Relaxed structures: MgZn5O6

Biaxial strain was applied to MgZn5O6 in the (0001) plane. Positive strain is tensile. The atoms and the rest of the lattice relaxed, so that the only stress is the imposed one.

MgZn5O6 (P3m1), -2% biaxial strain in the (0001) plane, relaxed in PBEsol (VASP):
{"group": "P3m1", "cell": {"a": 3.182, "c": 15.906}, "sites": [["Mg", "1b", "1/3", "2/3", 0.333], ["O", "1b", "1/3", "2/3", 0.1259], ["O", "1b", "1/3", "2/3", 0.4569], ["O", "1b", "1/3", "2/3", 0.7919], ["O", "1c", "2/3", "1/3", 0.293], ["O", "1c", "2/3", "1/3", 0.6248], ["O", "1c", "2/3", "1/3", 0.9589], ["Zn", "1b", "1/3", "2/3", 0.0022], ["Zn", "1b", "1/3", "2/3", 0.6681], ["Zn", "1c", "2/3", "1/3", 0.1695], ["Zn", "1c", "2/3", "1/3", 0.5012], ["Zn", "1c", "2/3", "1/3", 0.8352]]}
